Trigonal SrFeOsO6 from first principles

This crystal was built from SrOs2O6 (P-31m) by replacing 50% of the Os by Fe in an ordered pattern.

Method
r2SCAN: meta-GGA DFT (our DFT code), gave the structure
PBEsol+U: all-electron DFT (FLEUR; U = 4 eV on Fe 3d (fully localised limit, J = 0)), at the r2SCAN geometry

Computing times, on virtual CPUs of a shared AMD EPYC server
Method | k-points | One run
r2SCAN (our DFT code) | 5×5×5 | 76 s on 1 CPU
r2SCAN (VASP) | 5×5×5 | not given
PBEsol+U (FLEUR) | 5×5×5 | not given
rMGGAC (VASP) | 5×5×5 | not given
HSE06 (Quantum ESPRESSO) | 3×3×3 | not given
One run is the wall time to compute the 9-atom cell from scratch, at fixed geometry with those k-points, plus any analysis of its bands, orbitals and charges, which differs between methods.

r2SCAN often misses the gap of magnetic compounds like this one. Bulk SrFeOsO6 was computed with parallel spins. At its relaxed geometry under PBEsol, the lower of two antiparallel starts ends within 15 meV per magnetic atom, so the true order is left open. That test may not hold for r2SCAN, which finds much larger moments.

Structure
The crystal is trigonal (P312). Its primitive cell in POSCAR format:
SrFeOsO6
1.0
-2.539 4.3976 0
-2.539 -4.3976 0
0 0 5.2673
O Sr Fe Os
6 1 1 1
Direct
0.3812 0.9927 0.3043
0.6115 0.9927 0.6957
0.0073 0.3885 0.3043
0.0073 0.6188 0.6957
0.6115 0.6188 0.3043
0.3812 0.3885 0.6957
0 0 0
0.3333 0.6667 0.5
0.6667 0.3333 0.5

Properties
Method | Formation energy (eV/atom) | Spin moment per atom (μB) | Volume per atom (Å³)
r2SCAN | −1.720 | 0.22 | 13.07
PBEsol+U | n/a | 0.43 | n/a

It has no band gap in r2SCAN. The machine-learned potential SevenNet-0 disagrees on the volume per atom, giving 14.17 Å³. mBJ in the program VASP has no result, as it failed a test of convergence. The hybrid HSE06 in the program VASP has no result, as its spin state isn't that of the method which corrects for its k-mesh.

Stability
At 0 K, r2SCAN finds it unstable, with imaginary vibration at the zone centre (down to 467i cm⁻¹), though PBEsol in our DFT code finds no imaginary vibration at the zone centre. Its r2SCAN energy of mixing from SrOs2O6 and SrFe2O6 in the P-31m structure is −42 meV/atom.